Computed properties of Sc2ZrTaN4 (P2/m)

The starting structure is a calculated one from the Alexandria database (agm004840852).

Method
Structure relaxed by r2SCAN in the program VASP. Relaxed separately: PBEsol (VASP) and the machine-learned potential PET-OMat-S.

Computing times, on virtual CPUs of a shared Intel Xeon server
Method | k-points | One run
r2SCAN (VASP) | 7×11×7 | not given
r2SCAN (GPAW) | 7×11×7 | 11 min on 8 CPUs
PBEsol (VASP) | 7×11×7 | not given
SCAN (VASP) | 7×11×7 | not given
TASK (VASP) | 7×11×7 | not given
PET-OMat-S | n/a | under 1 s on 1 CPU
One run is the wall time to compute the 8-atom cell from scratch, at fixed geometry with those k-points, plus any analysis of its bands, orbitals and charges, which differs between methods.

The density of states is a broadened average over interpolated bands, and can be 20% or more from the value at the Fermi level itself. The k-mesh alone can make changes of about 3% in the density of states, so its trend here is hardly resolved.

Properties
Property | Method and value
Formation energy (eV/atom) | r2SCAN gives −1.933, PBEsol gives −1.901, PET-OMat-S gives −1.755
Volume per atom (Å³) | r2SCAN gives 11.30, PBEsol gives 11.06, PET-OMat-S gives 11.38
Bulk modulus (GPa) | PET-OMat-S gives 233
Density of states at E_F (states/eV per atom) | r2SCAN gives 0.27, PBEsol gives 0.28

It has no band gap in r2SCAN, and the states at the Fermi level are mainly Ta d, Sc d and Zr d.

Stability
At 0 K, PET-OMat-S finds no imaginary vibration in a supercell of 32 atoms.

Structure
data_Sc2ZrTaN4
_symmetry_space_group_name_H-M 'P2/m'
_symmetry_Int_Tables_number 10
_cell_length_a 5.484
_cell_length_b 3.163
_cell_length_c 5.523
_cell_angle_alpha 90
_cell_angle_beta 109.26
_cell_angle_gamma 90
loop_
_atom_site_label
_atom_site_fract_x
_atom_site_fract_y
_atom_site_fract_z
N1 0.7444 0 0.2519
N2 0.2579 0.5 0.2549
Sc1 0 0 0
Sc2 0.5 0.5 0
Zr1 0 0.5 0.5
Ta1 0.5 0 0.5